Relaxed structures: Pb3Sn

In Pb3Sn, a fraction x of the Pb atoms was replaced by Hg. Every composition used one cell of 4 atoms with 3 of these sites, and the atoms and the lattice relaxed.

Hg3Sn (C2/m), unstable to distortion according to a learned potential, relaxed in PBEsol:
{"group": "C2/m", "cell": {"a": 5.688, "b": 3.459, "c": 9.974, "beta": 99.29}, "sites": [["Hg", "2c", 0, 0, 0.5], ["Hg", "4i", 0.0625, 0.5, 0.2605], ["Sn", "2a", 0, 0, 0]]}
